Co2TeSeS2 (P21)

Co2TeSeS2 was modelled from CoSeS (Pmn21) by making a 2 + 2 superlattice of Se and Te (100) planes (on the ordered crystal's own axes).

r2SCAN: meta-GGA DFT (VASP), gave the structure
PBEsol: plane-wave DFT (VASP), relaxed for itself
MACE-MPA-0: machine-learned potential, relaxed for itself
BEEF-vdW: plane-wave DFT (VASP), relaxed for itself

Computing times, on virtual CPUs of a shared Intel Xeon server
Method | k-points | One run
r2SCAN (VASP) | 7×6×5 | not given
PBEsol (VASP) | 7×6×5 | not given
BEEF-vdW (VASP) | 7×6×5 | not given
MACE-MPA-0 | n/a | under 1 s on 1 CPU
PBEsol+DMFT (w2dynamics) | 8×6×6 | 12 min on 16 CPUs
One run is the wall time to compute the 12-atom cell from scratch, at fixed geometry with those k-points, plus any analysis of its bands, orbitals and charges, which differs between methods. DMFT's k-points and times are for primitive cells, which can have fewer atoms, and one run covers its bands and all the iterations of its loop.

The properties listed below are for a state with no moment on Co. The formation energy's elemental references include the S8 molecule. BEEF-vdW is a GGA with nonlocal correlation for dispersion forces, fitted with surface chemistry in mind. The density of states is a broadened average over interpolated bands, and can be 20% or more from the value at the Fermi level itself.

Monoclinic, P21 (No. 4), with a = 4.867 Å, b = 5.741 Å, c = 7.155 Å, β = 90.5°
S 2a (0.972, 0.136, 0.128), 2a (0.031, 0.638, 0.377)
Co 2a (0.777, 0.494, 0.131), 2a (0.228, 0.001, 0.383)
Te 2a (0.542, 0.875, 0.131)
Se 2a (0.474, 0.373, 0.376)

At 0 K, MACE-MPA-0 finds no imaginary vibration in a supercell of 48 atoms.

Property | r2SCAN | PBEsol | MACE-MPA-0 | BEEF-vdW
Formation energy (eV/atom) | −0.249 | −0.362 | −0.274 | −0.215
Volume per atom (Å³) | 16.66 | 16.07 | 16.50 | 17.22
Bulk modulus (GPa) | n/a | n/a | 107 | n/a
Density of states within 0.4 eV of E_F (states/eV per atom) | 0.76 | 0.74 | n/a | 0.77

It has no band gap in r2SCAN, and the states at the Fermi level are mainly Co d. The hybrid HSE06 in the program VASP has no result, as it failed a test of convergence. Dynamical mean-field theory (PBEsol+DMFT in w2dynamics; U = 7.3 eV and J = 0.88 eV on Co d; a static U of 3 eV on S p and 3 eV on Se p and 2 eV on Te p) describes the paramagnet at 600 K. Such results depend on U and J, and some true Mott insulators stay metals. The paramagnet is a Fermi liquid. It has a mass enhancement of 1.6 and no large unscreened d moment.